Monoclinic Bi2Sb2S3Se3 from first principles

The starting structure is that of Sb2Se3 (Pnma), with half of the Se replaced by S and half of the Sb replaced by Bi in one ordered arrangement.

VASP relaxed the cell in PBE+D3(BJ), with PBE PAW potentials (S, Se, Sb, Bi_d), a 450 eV cutoff, Gaussian smearing of 0.02 eV. A copy was also relaxed with the machine-learned potential PET-MAD-S 1.6+D3(BJ).

Computing times, on virtual CPUs of a shared server
Method | k-points | One run
PBE+D3(BJ) (VASP) | 2×6×2 | 2.5 min on 4 CPUs
r2SCAN+rVV10 (VASP) | 2×6×2 | 5.2 min on 6 CPUs
PET-MAD-S 1.6+D3(BJ) | n/a | under 1 s on 1 CPU
One run is the wall time to compute the 20-atom cell from scratch, at fixed geometry with those k-points, plus any analysis of its bands, orbitals and charges, which differs between methods.

The formation energy's elemental references include the S8 molecule.

The crystal is monoclinic (Pm). Its primitive cell in extended XYZ format, in Å:
20
Lattice="11.2027 0 0.1008 0 3.9695 0 0.106 0 11.5227" pbc="T T T"
S 7.106 1.985 6.383
S 4.275 0 5.149
S 7.795 0 3.473
S 3.452 1.985 8.177
S 0.749 0 7.092
S 10.56 1.985 4.502
Se 1.571 0 10.918
Se 9.696 1.985 0.657
Se 2.284 1.985 2.667
Se 9.105 0 9.001
Se 6.265 1.985 9.989
Se 5.042 0 1.612
Sb 10.877 1.985 9.738
Sb 6.033 1.985 4.113
Sb 9.263 0 5.564
Sb 2.029 1.985 6.05
Bi 0.42 0 1.959
Bi 5.284 0 7.559
Bi 3.666 1.985 0.16
Bi 7.615 0 11.47

Property | Method and value
Formation energy (eV/atom) | PBE+D3(BJ) gives −0.369, PET-MAD-S 1.6+D3(BJ) gives −0.402
Bulk modulus (GPa) | PET-MAD-S 1.6+D3(BJ) gives 26

At 0 K, PET-MAD-S 1.6+D3(BJ) finds it unstable, with imaginary vibration in a supercell of 80 atoms (down to 33i cm⁻¹).